Crystal record: ZrAgCd2 (P4/mmm)

ZrAgCd2 was built from ZrAgIn2 (P4/mmm) by replacing In by Cd.

We optimised the atoms and lattice with plane-wave r2SCAN in our DFT code, keeping the symmetry. For comparison we relaxed it with PBEsol (our DFT code).

Computing times, on virtual CPUs of a shared AMD EPYC server
Method | k-points | One run
r2SCAN (our DFT code) | 9×9×9 | 32 s on 1 CPU
PBEsol (our DFT code) | 9×9×9 | 22 s on 1 CPU
TM (VASP) | 9×9×9 | not given
LAK (VASP) | 9×9×9 | not given
HSE06 (our DFT code) | 7×7×7 | 32 s on 4 CPUs
One run is the wall time to compute the 4-atom cell from scratch, at fixed geometry with those k-points, plus any analysis of its bands, orbitals and charges, which differs between methods.

The plasma energy is the unscreened one, from the bands' slopes on the Fermi surface, which was sampled on a fine grid of its own, and not on the k-mesh. It is not the plasmon's energy, which is shifted by transitions between bands. Among metals that have been measured, Drude fits to optical data mostly come within 10% of such values for simple and noble metals. They are up to about 40% lower for transition metals and their compounds, and lower still for strongly correlated ones. The mean over directions is a root mean square. The resistivity is only the part that phonons cause in a perfect, ordered crystal, by the Boltzmann equation with harmonic phonons and no thermal expansion. In tests, half of 74 compounds measured 1.1 to 2 times r2SCAN's value, or 1.2 to 2.1 times PBEsol's, in part from their defects. A quarter measured more, carbides often several times as much, and a few about a third less than was computed. The mean over directions is the inverse of the mean conductivity, and is near a polycrystal's value.

Tetragonal, P4/mmm (No. 123), with a = 4.300 Å, c = 4.421 Å
Zr 1a (0, 0, 0)
Ag 1c (1/2, 1/2, 0)
Cd 2e (0, 1/2, 1/2)

Property | Method and value
Formation energy (eV/atom) | r2SCAN gives −0.021, PBEsol gives −0.040
Volume per atom (Å³) | r2SCAN gives 20.43, PBEsol gives 19.78
Resistivity from phonons at 300 K (mean over directions), in μΩ cm | PBEsol gives 32.2
Drude plasma energy (mean over directions), in eV | r2SCAN gives 4.81, PBEsol gives 4.76

It has no band gap in r2SCAN, and the states at the Fermi level are mainly Zr d. It has none in HSE06 either. LAK in the program VASP disagrees on the volume per atom, giving 22.19 Å³.

At 0 K, PBEsol finds no imaginary vibration in a supercell of 108 atoms.